Crystal record: Ba2InSe4 (P21/m)

This crystal was modelled from Ba2InTe4 (P21/m) by replacing Te by Se.

How was it computed?
We optimised the atoms and lattice with plane-wave r2SCAN in VASP, keeping the symmetry. For comparison we relaxed it with PBEsol (GPAW) and the machine-learned potential PET-OMAD-S.

Computing times, on virtual CPUs of a shared Intel Xeon server
Method | k-points | One run
r2SCAN (VASP) | 4×5×4 | not given
r2SCAN (GPAW) | 4×5×4 | 11 min on 8 CPUs
PBEsol (GPAW) | 4×5×4 | 3.8 min on 8 CPUs
TASK (VASP) | 4×5×4 | not given
HSE06 (VASP) | 4×6×4 | not given
PET-OMAD-S | n/a | under 1 s on 1 CPU
One run is the wall time to compute the 14-atom cell from scratch, at fixed geometry with those k-points, plus any analysis of its bands, orbitals and charges, which differs between methods. HSE06 (VASP) takes its exact exchange from every second k-point along each axis.

A machine-learned potential finds that this structure, once disturbed, distorts and gains at least 25 meV per atom. The density of states is a broadened average over interpolated bands, and can be 20% or more from the value at the Fermi level itself.

Where are the atoms?
data_Ba2InSe4
_symmetry_space_group_name_H-M 'P21/m'
_symmetry_Int_Tables_number 11
_cell_length_a 7.819
_cell_length_b 6.329
_cell_length_c 9.481
_cell_angle_alpha 90
_cell_angle_beta 107.86
_cell_angle_gamma 90
loop_
_atom_site_label
_atom_site_fract_x
_atom_site_fract_y
_atom_site_fract_z
In1 0.2381 0.25 0.1855
Se1 0.0806 0.25 0.9079
Se2 0.0726 0.25 0.3796
Se3 0.4944 0.0198 0.7399
Ba1 0.2263 0.75 0.4375
Ba2 0.7405 0.25 0.0654

What does the calculation predict?
Formation energy (eV/atom): r2SCAN gives −1.608, PBEsol gives −1.356, PET-OMAD-S gives −1.346
Volume per atom (Å³): r2SCAN gives 31.90, PBEsol gives 30.54, PET-OMAD-S gives 30.50
Bulk modulus (GPa): PET-OMAD-S gives 31
Density of states within 0.4 eV of E_F (states/eV per atom): r2SCAN gives 0.08, PBEsol gives 0.08

It has no band gap in r2SCAN, and the states at the Fermi level are mainly Se p. It has none in HSE06 either.

What is known of its stability?
At 0 K, PET-OMAD-S finds it unstable, with imaginary vibration in a supercell of 56 atoms (down to 133i cm⁻¹).